Computed properties of Ti5VGa6 (Immm)

The starting structure is a calculated one from the Alexandria database (agm006066952).

Method
Structure relaxed by r2SCAN in a DFT program. Also run on that structure: the hybrid HSE06. Relaxed separately: PBEsol and the machine-learned potential PET-OMat-S.

Computing times, on virtual CPUs of a shared Intel Xeon server
Method | k-points | One run
r2SCAN | 9×9×9 | 1.8 min on 4 CPUs
PBEsol | 9×9×9 | 2.3 min on 2 CPUs
r2SCAN+D3(BJ)-ATM | 9×9×9 | 1.9 min on 2 CPUs
HSE06 | 9×9×9 | 2.9 min on 16 CPUs
PET-OMat-S | n/a | under 1 s on 1 CPU
One run is the wall time to compute the 12-atom cell from scratch, at fixed geometry with those k-points, plus any analysis of its bands, orbitals and charges, which differs between methods.

HSE06 tends to make a metal's bands too wide and its moments too large, so a GGA is often nearer to measurement. The density of states is a broadened average over interpolated bands, and can be 20% or more from the value at the Fermi level itself.

Properties
Property | Method and value
Formation energy (eV/atom) | r2SCAN gives −0.491, PBEsol gives −0.480, PET-OMat-S gives −0.427
Volume per atom (Å³) | r2SCAN gives 15.13, PBEsol gives 14.81, PET-OMat-S gives 15.44
Bulk modulus (GPa) | PBEsol gives 134, PET-OMat-S gives 118
Density of states within 0.4 eV of E_F (states/eV per atom) | r2SCAN gives 0.60, HSE06 gives 0.42, PBEsol gives 0.69
Shear modulus (GPa) | PBEsol gives 79, PET-OMat-S gives 62
Debye temperature from elasticity (K) | PBEsol gives 466, PET-OMat-S gives 415
Highest phonon at Γ (cm⁻¹) | PBEsol gives 295, PET-OMat-S gives 274

It has no band gap in r2SCAN, and the states at the Fermi level are mainly Ti d. It has none in HSE06 either.

Stability
At 0 K, PBEsol finds no imaginary vibration at the zone centre.

Structure
The crystal is orthorhombic (Immm). Its primitive cell in extended XYZ format, in Å:
12
Lattice="3.9144 0 0 -1.9572 3.9519 5.8677 1.9572 -3.9519 5.8677" pbc="T T T"
Ti 0 0 0
Ti 0 0 3.972
Ti 0 0 7.763
Ti 1.957 0 1.96
Ti 1.957 0 9.776
V 1.957 0 5.868
Ga 0 1.971 5.868
Ga 3.914 -1.971 5.868
Ga 1.957 -1.973 7.814
Ga 1.957 1.973 3.921
Ga 1.957 1.973 7.814
Ga 1.957 -1.973 3.921